Crystal record: TiRu2In (Fm-3m)

TiRu2In was built from HfRu2In (Fm-3m) by replacing Hf by Ti.

How was it computed?
Structure relaxed by r2SCAN in our DFT code. Relaxed separately: PBEsol (our DFT code).

Computing times, on virtual CPUs of a shared AMD EPYC server
Method | k-points | One run
r2SCAN (our DFT code) | 9×9×9 | 15 s on 1 CPU
PBEsol (our DFT code) | 9×9×9 | 11 s on 1 CPU
TM (VASP) | 9×9×9 | not given
rSCAN (GPAW) | 9×9×9 | not given
HSE06 (our DFT code) | 7×7×7 | 24 s on 2 CPUs
HISS (our DFT code) | 7×7×7 | 25 s on 2 CPUs
RPA@r2SCAN (VASP) | n/a | not given
PBEsol+DMFT (w2dynamics) | 16×16×16 | not given
One run is the wall time to compute the 4-atom cell from scratch, at fixed geometry with those k-points, plus any analysis of its bands, orbitals and charges, which differs between methods. The RPA's time for a cell covers about twenty starts of its program, on the primitive cell and several k-meshes, which count as one run. DMFT's k-points and times are for primitive cells, which can have fewer atoms, and one run covers its bands and all the iterations of its loop.

The plasma energy is the unscreened one, from the bands' slopes on the Fermi surface, which was sampled on a fine grid of its own, and not on the k-mesh. It is not the plasmon's energy, which is shifted by transitions between bands. Among metals that have been measured, Drude fits to optical data mostly come within 10% of such values for simple and noble metals. They are up to about 40% lower for transition metals and their compounds, and lower still for strongly correlated ones. The resistivity is only the part that phonons cause in a perfect, ordered crystal, by the Boltzmann equation with harmonic phonons and no thermal expansion. In tests, half of 74 compounds measured 1.1 to 2 times r2SCAN's value, or 1.2 to 2.1 times PBEsol's, in part from their defects. A quarter measured more, carbides often several times as much, and a few about a third less than was computed.

Where are the atoms?
The crystal is cubic (Fm-3m). Its primitive cell in fractional coordinates:
a, b, c = 4.433, 4.433, 4.433 Å; α, β, γ = 60°, 60°, 60°
Ru 0.25 0.25 0.25
Ru 0.75 0.75 0.75
In 0.5 0.5 0.5
Ti 0 0 0

What does the calculation predict?
Property | r2SCAN | PBEsol
Formation energy (eV/atom) | −0.433 | −0.338
Volume per atom (Å³) | 15.40 | 15.15
Resistivity from phonons at 300 K (mean over directions), in μΩ cm | 37.1 | 36.4
Drude plasma energy (mean over directions), in eV | 4.08 | 4.09

It has no band gap in r2SCAN, and the states at the Fermi level are mainly Ru d. It has none in HSE06 or HISS either. Dynamical mean-field theory (PBEsol+DMFT in w2dynamics; U = 4.7 eV and J = 0.62 eV on Ru d; U = 3.7 eV and J = 0.57 eV on Ti d) describes the paramagnet at 600 K. Such results depend on U and J. The paramagnet is a Fermi liquid. It has a mass enhancement of 1.2 and no large unscreened d moment.

What is known of its stability?
At 0 K, r2SCAN finds no imaginary vibration in a supercell of 256 atoms. The RPA's numerical error is about 5 meV per atom in a crystal with a clear gap and 15 in one without, or at times three times that, so it doesn't resolve smaller differences. In RPA@r2SCAN (VASP), at the r2SCAN geometry, this crystal's formation energy from the elements is −0.402 eV/atom.